Relaxed structures: Rh

Biaxial strain was applied to pure Rh in the (0001) plane. Positive strain is tensile. The atoms and the rest of the lattice relaxed, so that the only stress is the imposed one.

Rh (P63/mmc), relaxed in vdW-DF2 (VASP):
{"group": "P6_3/mmc", "cell": {"a": 2.789, "c": 9.113}, "sites": [["Rh", "2a", 0, 0, 0], ["Rh", "2c", "1/3", "2/3", 0.25]]}

Rh (P63/mmc), relaxed in r2SCAN+SOC (our DFT code):
{"group": "P6_3/mmc", "cell": {"a": 2.688, "c": 8.786}, "sites": [["Rh", "2a", 0, 0, 0], ["Rh", "2c", "1/3", "2/3", 0.25]]}

Rh (P63/mmc), -2% biaxial strain in the (0001) plane, relaxed in r2SCAN (our DFT code):
{"group": "P6_3/mmc", "cell": {"a": 2.634, "c": 8.896}, "sites": [["Rh", "2a", 0, 0, 0], ["Rh", "2c", "1/3", "2/3", 0.25]]}

Rh (P63/mmc), -2% biaxial strain in the (0001) plane, relaxed in PBEsol (our DFT code):
{"group": "P6_3/mmc", "cell": {"a": 2.621, "c": 8.843}, "sites": [["Rh", "2a", 0, 0, 0], ["Rh", "2c", "1/3", "2/3", 0.25]]}

Rh (P63/mmc), -2% biaxial strain in the (0001) plane, relaxed in vdW-DF2 (VASP):
{"group": "P6_3/mmc", "cell": {"a": 2.733, "c": 9.233}, "sites": [["Rh", "2a", 0, 0, 0], ["Rh", "2c", "1/3", "2/3", 0.25]]}

Rh (P63/mmc), -2% biaxial strain in the (0001) plane, relaxed in LDA (GPAW):
{"group": "P6_3/mmc", "cell": {"a": 2.607, "c": 8.799}, "sites": [["Rh", "2a", 0, 0, 0], ["Rh", "2c", "1/3", "2/3", 0.25]]}

Rh (P63/mmc), -2% biaxial strain in the (0001) plane, relaxed in r2SCAN+SOC (our DFT code):
{"group": "P6_3/mmc", "cell": {"a": 2.634, "c": 8.898}, "sites": [["Rh", "2a", 0, 0, 0], ["Rh", "2c", "1/3", "2/3", 0.25]]}

Rh (P63/mmc), -1% biaxial strain in the (0001) plane, relaxed in r2SCAN (our DFT code):
{"group": "P6_3/mmc", "cell": {"a": 2.661, "c": 8.839}, "sites": [["Rh", "2a", 0, 0, 0], ["Rh", "2c", "1/3", "2/3", 0.25]]}

Rh (P63/mmc), -1% biaxial strain in the (0001) plane, relaxed in PBEsol (our DFT code):
{"group": "P6_3/mmc", "cell": {"a": 2.647, "c": 8.79}, "sites": [["Rh", "2a", 0, 0, 0], ["Rh", "2c", "1/3", "2/3", 0.25]]}

Rh (P63/mmc), -1% biaxial strain in the (0001) plane, relaxed in vdW-DF2 (VASP):
{"group": "P6_3/mmc", "cell": {"a": 2.761, "c": 9.173}, "sites": [["Rh", "2a", 0, 0, 0], ["Rh", "2c", "1/3", "2/3", 0.25]]}

Rh (P63/mmc), -1% biaxial strain in the (0001) plane, relaxed in LDA (GPAW):
{"group": "P6_3/mmc", "cell": {"a": 2.634, "c": 8.742}, "sites": [["Rh", "2a", 0, 0, 0], ["Rh", "2c", "1/3", "2/3", 0.25]]}

Rh (P63/mmc), -1% biaxial strain in the (0001) plane, relaxed in r2SCAN+SOC (our DFT code):
{"group": "P6_3/mmc", "cell": {"a": 2.661, "c": 8.842}, "sites": [["Rh", "2a", 0, 0, 0], ["Rh", "2c", "1/3", "2/3", 0.25]]}

Rh (P63/mmc), +1% biaxial strain in the (0001) plane, relaxed in r2SCAN (our DFT code):
{"group": "P6_3/mmc", "cell": {"a": 2.715, "c": 8.726}, "sites": [["Rh", "2a", 0, 0, 0], ["Rh", "2c", "1/3", "2/3", 0.25]]}

Rh (P63/mmc), +1% biaxial strain in the (0001) plane, relaxed in PBEsol (our DFT code):
{"group": "P6_3/mmc", "cell": {"a": 2.701, "c": 8.679}, "sites": [["Rh", "2a", 0, 0, 0], ["Rh", "2c", "1/3", "2/3", 0.25]]}

Rh (P63/mmc), +1% biaxial strain in the (0001) plane, relaxed in vdW-DF2 (VASP):
{"group": "P6_3/mmc", "cell": {"a": 2.817, "c": 9.052}, "sites": [["Rh", "2a", 0, 0, 0], ["Rh", "2c", "1/3", "2/3", 0.25]]}

Rh (P63/mmc), +1% biaxial strain in the (0001) plane, relaxed in LDA (GPAW):
{"group": "P6_3/mmc", "cell": {"a": 2.687, "c": 8.628}, "sites": [["Rh", "2a", 0, 0, 0], ["Rh", "2c", "1/3", "2/3", 0.25]]}

Rh (P63/mmc), +1% biaxial strain in the (0001) plane, relaxed in r2SCAN+SOC (our DFT code):
{"group": "P6_3/mmc", "cell": {"a": 2.715, "c": 8.729}, "sites": [["Rh", "2a", 0, 0, 0], ["Rh", "2c", "1/3", "2/3", 0.25]]}

Rh (P63/mmc), +2% biaxial strain in the (0001) plane, relaxed in r2SCAN (our DFT code):
{"group": "P6_3/mmc", "cell": {"a": 2.742, "c": 8.667}, "sites": [["Rh", "2a", 0, 0, 0], ["Rh", "2c", "1/3", "2/3", 0.25]]}

Rh (P63/mmc), +2% biaxial strain in the (0001) plane, relaxed in PBEsol (our DFT code):
{"group": "P6_3/mmc", "cell": {"a": 2.728, "c": 8.623}, "sites": [["Rh", "2a", 0, 0, 0], ["Rh", "2c", "1/3", "2/3", 0.25]]}

Rh (P63/mmc), +2% biaxial strain in the (0001) plane, relaxed in vdW-DF2 (VASP):
{"group": "P6_3/mmc", "cell": {"a": 2.845, "c": 8.989}, "sites": [["Rh", "2a", 0, 0, 0], ["Rh", "2c", "1/3", "2/3", 0.25]]}

Rh (P63/mmc), +2% biaxial strain in the (0001) plane, relaxed in LDA (GPAW):
{"group": "P6_3/mmc", "cell": {"a": 2.714, "c": 8.571}, "sites": [["Rh", "2a", 0, 0, 0], ["Rh", "2c", "1/3", "2/3", 0.25]]}

Rh (P63/mmc), +2% biaxial strain in the (0001) plane, relaxed in r2SCAN+SOC (our DFT code):
{"group": "P6_3/mmc", "cell": {"a": 2.742, "c": 8.671}, "sites": [["Rh", "2a", 0, 0, 0], ["Rh", "2c", "1/3", "2/3", 0.25]]}

Rh (P63/mmc), +2% biaxial strain in the (0001) plane, other dimensions held, relaxed in r2SCAN (our DFT code):
{"group": "P6_3/mmc", "cell": {"a": 2.742, "c": 8.782}, "sites": [["Rh", "2a", 0, 0, 0], ["Rh", "2c", "1/3", "2/3", 0.25]]}

Rh (P63/mmc), +2% biaxial strain in the (0001) plane, other dimensions held, relaxed in PBEsol (our DFT code):
{"group": "P6_3/mmc", "cell": {"a": 2.728, "c": 8.735}, "sites": [["Rh", "2a", 0, 0, 0], ["Rh", "2c", "1/3", "2/3", 0.25]]}

Rh (P63/mmc), +2% biaxial strain in the (0001) plane, other dimensions held, relaxed in vdW-DF2 (VASP):
{"group": "P6_3/mmc", "cell": {"a": 2.845, "c": 9.113}, "sites": [["Rh", "2a", 0, 0, 0], ["Rh", "2c", "1/3", "2/3", 0.25]]}

Rh (P63/mmc), +2% biaxial strain in the (0001) plane, other dimensions held, relaxed in LDA (GPAW):
{"group": "P6_3/mmc", "cell": {"a": 2.714, "c": 8.685}, "sites": [["Rh", "2a", 0, 0, 0], ["Rh", "2c", "1/3", "2/3", 0.25]]}

Rh (P63/mmc), +2% biaxial strain in the (0001) plane, other dimensions held, relaxed in r2SCAN+SOC (our DFT code):
{"group": "P6_3/mmc", "cell": {"a": 2.742, "c": 8.786}, "sites": [["Rh", "2a", 0, 0, 0], ["Rh", "2c", "1/3", "2/3", 0.25]]}
